Sn2Ge4Se2TeS3 (Cm)

This crystal was derived from SnGe2SeTe2 (Cm; itself made from GeTe by substitution) by replacing 75% of the Te by S in an ordered pattern.

Structure relaxed by PBEsol in a DFT program. Relaxed separately: the machine-learned potential MACE-MPA-0 and r2SCAN.

Computing times, on virtual CPUs of a shared AMD EPYC server
Method | k-points | One run
PBEsol | 7×7×7 | 2.8 min on 2 CPUs
r2SCAN | 7×7×7 | 2.4 min on 2 CPUs
HSE06 | 7×7×7 | 2.4 min on 16 CPUs
MACE-MPA-0 | n/a | under 1 s on 1 CPU
One run is the wall time to compute the 12-atom cell from scratch, at fixed geometry with those k-points, plus any analysis of its bands, orbitals and charges, which differs between methods.

Spin-orbit coupling is left out of the properties listed below, though the crystal holds Te. The formation energy's elemental references include the S8 molecule.

data_Sn2Ge4Se2TeS3
_symmetry_space_group_name_H-M 'Cm'
_symmetry_Int_Tables_number 8
_cell_length_a 21.211
_cell_length_b 3.973
_cell_length_c 6.811
_cell_angle_alpha 90
_cell_angle_beta 107.66
_cell_angle_gamma 90
loop_
_atom_site_label
_atom_site_fract_x
_atom_site_fract_y
_atom_site_fract_z
Ge1 0.8187 0 0.1337
Ge2 0.3226 0 0.6315
Ge3 0.6756 0 0.3458
Ge4 0.1731 0 0.7994
Se1 0.9184 0 0.5693
Se2 0.4028 0 0.064
Sn1 0.9889 0 0.9844
Sn2 0.4996 0 0.467
S1 0.7599 0 0.7411
S2 0.2561 0 0.2576
Te1 0.5962 0 0.9208
S3 0.1091 0 0.4383

Property | PBEsol | MACE-MPA-0 | r2SCAN
Band gap (eV) | 0.00 | n/a | 0.15
Formation energy (eV/atom) | −0.276 | −0.251 | −0.208
Volume per atom (Å³) | 22.79 | 24.70 | 24.91
Bulk modulus (GPa) | n/a | 31 | 28
Shear modulus (GPa) | n/a | 14 | 15
Debye temperature from elasticity (K) | n/a | 189 | 193

It has no band gap in PBEsol.

The polar vibrations of monochalcogenides of Ge, Sn or Pb are sensitive to the pseudopotential, the basis and, with a narrow gap or none, the k-mesh. Under one functional, two programs can differ on them by tens of cm⁻¹, and even on whether the cell is stable, so a difference between methods needn't come from the functional. At 0 K, PBEsol finds it unstable, with imaginary vibration at the zone centre (down to 50i cm⁻¹), though r2SCAN finds no imaginary vibration at the zone centre.